Au2HPSe4 (P1)

Au2HPSe4 was modelled from Ag2HPS4 (P1) by replacing Ag by Cu, then replacing S by Se, then replacing Cu by Au.

The geometry is from r2SCAN (VASP, 520 eV cutoff). Single-point runs followed with G0W0@r2SCAN (VASP).

Computing times, on virtual CPUs of a shared Intel Xeon server
Method | k-points | One run
r2SCAN (VASP) | 5×5×4 | not given
r2SCAN (GPAW) | 5×5×4 | 3.7 min on 4 CPUs
mBJ (VASP) | 5×5×4 | not given
MS-PBEl (VASP) | 5×5×4 | not given
LC-ωPBE (VASP) | 3×3×2 | not given
G0W0@r2SCAN (VASP) | 3×3×4 | not given
evGW@r2SCAN (VASP) | 2×2×2 | not given
One run is the wall time to compute the 8-atom cell from scratch, at fixed geometry with those k-points, plus any analysis of its bands, orbitals and charges, which differs between methods.

An atom moved by 1.4 Å as the cell relaxed, so its bonds may not be those that it was built with. The cell's proportions changed by 47% as it relaxed. The G0W0@r2SCAN gap is rough, as its basis and k-mesh aren't fully converged. The formation energy's elemental references include orthorhombic P.

Method | Band gap (eV) | Formation energy (eV/atom) | Volume per atom (Å³)
r2SCAN | 1.62 | −0.042 | 25.56
G0W0@r2SCAN | 2.47 | n/a | n/a

In r2SCAN the gap is nearly direct; the valence edge is mainly Se p and Au d. evGW@r2SCAN tends to overestimate gaps. The self-consistent evGW@r2SCAN in the program VASP gives a band gap of 2.82 eV. LC-ωPBE typically makes a semiconductor's gap 4.5 eV too wide. The hybrid LC-ωPBE in the program VASP disagrees on the band gap, giving 7.17 eV. PBEsol in the program GPAW disagrees on the volume per atom, giving 22.85 Å³. Local-orbital PBEsol in the program SIESTA has no result, as its relaxation didn't settle in 14 steps. The hybrid HSE06 in the program VASP has no result, as it relaxes the crystal to another structure.

The crystal is triclinic (P1). Its primitive cell in POSCAR format:
Au2HPSe4
1.0
6.2706 0.3557 0.2235
-0.1685 6.578 -0.2494
-2.7386 -3.5196 4.9776
H P Se Au
1 1 4 2
Direct
0.5142 0.434 0.7394
0.7437 0.2354 0.4394
0.0797 0.2083 0.7085
0.4515 0.8955 0.1907
0.6391 0.5786 0.693
0.8 0.3096 0.1632
0.119 0.0891 0.1254
0.9736 0.757 0.4642